Orthorhombic Ba2SiS4 from first principles

Ba2SiS4 was derived from Sr2SiS4 (Ama2; itself a constructed crystal) by replacing Sr by Ba.

We optimised the atoms and lattice with plane-wave HSE06 in our DFT code, keeping the symmetry. For comparison we relaxed it with r2SCAN (our DFT code) and the machine-learned potential PET-OMAD-S.

Computing times, on virtual CPUs of a shared AMD EPYC server
Method | k-points | One run
HSE06 (our DFT code) | 3×4×4 | 2 min on 2 CPUs
r2SCAN (our DFT code) | 3×4×4 | 75 s on 1 CPU
TASK (VASP) | 3×4×4 | not given
DD-RSH-CAM (our DFT code) | 2×2×2 | 91 s on 1 CPU
PET-OMAD-S | n/a | under 1 s on 1 CPU
One run is the wall time to compute the 14-atom cell from scratch, at fixed geometry with those k-points, plus any analysis of its bands, orbitals and charges, which differs between methods. One run of DD-RSH-CAM (our DFT code) leaves out the run for its permittivity.

The formation energy's elemental references include the S8 molecule.

The crystal is orthorhombic (Ama2). Its primitive cell in extended XYZ format, in Å:
14
Lattice="10.1645 0 0 0 5.3378 3.6998 0 -5.3378 3.6998" pbc="T T T"
Si 2.541 -2.386 3.423
Si 7.623 2.386 3.423
S 2.541 1.043 6.172
S 7.623 -1.043 6.172
S 2.541 -0.923 1.846
S 7.623 0.923 1.846
S 0.789 -2.269 4.629
S 9.376 2.269 4.629
S 4.294 -2.269 4.629
S 5.871 2.269 4.629
Ba 0 0 0.01
Ba 5.082 0 0.01
Ba 2.541 1.904 3.314
Ba 7.623 -1.904 3.314

Band gap (eV): HSE06 gives 4.11, r2SCAN gives 3.47
Formation energy (eV/atom): HSE06 gives −1.763, r2SCAN gives −1.858, PET-OMAD-S gives −1.617
Volume per atom (Å³): HSE06 gives 28.68, r2SCAN gives 28.63, PET-OMAD-S gives 27.52
Bulk modulus (GPa): PET-OMAD-S gives 33

In HSE06 the gap is indirect. GLLB-SC in the program GPAW has no result, as it didn't converge within the allowed steps.

A sample of this composition has been made, with a cell that fits Pnma (Nanai, 2014).

At 0 K, HSE06 finds no imaginary vibration at the zone centre.